Relaxed structures: ScGaN2

In ScGaN2, every Sc atom was replaced by Al, Y or Sb. Each began in the structure of ScGaN2, and the atoms and the lattice relaxed within its symmetry.

YGaN2 (P3m1), held on the lattice of ScGaN2, relaxed in PBEsol (VASP):
{"group": "P3m1", "cell": {"a": 3.359, "c": 5.235}, "sites": [["Ga", "1a", 0, 0, 0.5048], ["N", "1a", 0, 0, 0.1503], ["N", "1b", "1/3", "2/3", 0.5858], ["Y", "1b", "1/3", "2/3", 0.0091]]}
